Relaxed structures: WCuIrRh

In WCuIrRh, a fraction x of the Cu atoms was replaced by Ru. Every composition used one cell of 8 atoms with 2 of these sites, and the atoms and the lattice relaxed.

WCuIrRh (F222), relaxed in r2SCAN:
{"group": "F222", "cell": {"a": 5.519, "b": 5.521, "c": 7.247}, "sites": [["Cu", "4b", 0, 0, 0.5], ["Ir", "4c", 0.25, 0.25, 0.25], ["Rh", "4d", 0.25, 0.25, 0.75], ["W", "4a", 0, 0, 0]]}

WCuIrRh (F222), relaxed in PBEsol:
{"group": "F222", "cell": {"a": 5.475, "b": 5.477, "c": 7.275}, "sites": [["Cu", "4b", 0, 0, 0.5], ["Ir", "4c", 0.25, 0.25, 0.25], ["Rh", "4d", 0.25, 0.25, 0.75], ["W", "4a", 0, 0, 0]]}

WCuIrRh (F222), relaxed in HSE06:
{"group": "F222", "cell": {"a": 5.515, "b": 5.516, "c": 7.203}, "sites": [["Cu", "4b", 0, 0, 0.5], ["Ir", "4d", 0.25, 0.25, 0.75], ["Rh", "4c", 0.25, 0.25, 0.25], ["W", "4a", 0, 0, 0]]}

W2CuRuIr2Rh2 (C222), relaxed in PBEsol:
{"group": "C222", "cell": {"a": 5.443, "b": 7.537, "c": 5.403}, "sites": [["Cu", "2d", 0, 0, 0.5], ["Ir", "4k", 0.25, 0.25, 0.2473], ["Rh", "4k", 0.25, 0.25, 0.7479], ["Ru", "2b", 0, 0.5, 0], ["W", "2a", 0, 0, 0], ["W", "2c", 0, 0.5, 0.5]]}

W2CuRuIr2Rh2 (C222), relaxed in HSE06:
{"group": "C222", "cell": {"a": 5.454, "b": 7.517, "c": 5.413}, "sites": [["Cu", "2d", 0, 0, 0.5], ["Ir", "4k", 0.25, 0.25, 0.2455], ["Rh", "4k", 0.25, 0.25, 0.7484], ["Ru", "2b", 0, 0.5, 0], ["W", "2a", 0, 0, 0], ["W", "2c", 0, 0.5, 0.5]]}

WRuIrRh (F222), relaxed in r2SCAN:
{"group": "F222", "cell": {"a": 5.421, "b": 5.426, "c": 7.733}, "sites": [["Ir", "4d", 0.25, 0.25, 0.75], ["Rh", "4c", 0.25, 0.25, 0.25], ["Ru", "4b", 0, 0, 0.5], ["W", "4a", 0, 0, 0]]}

WRuIrRh (F222), relaxed in PBEsol:
{"group": "F222", "cell": {"a": 5.399, "b": 5.404, "c": 7.7}, "sites": [["Ir", "4d", 0.25, 0.25, 0.75], ["Rh", "4c", 0.25, 0.25, 0.25], ["Ru", "4b", 0, 0, 0.5], ["W", "4a", 0, 0, 0]]}

WRuIrRh (F222), relaxed in HSE06:
{"group": "F222", "cell": {"a": 5.392, "b": 5.397, "c": 7.704}, "sites": [["Ir", "4d", 0.25, 0.25, 0.75], ["Rh", "4c", 0.25, 0.25, 0.25], ["Ru", "4b", 0, 0, 0.5], ["W", "4a", 0, 0, 0]]}
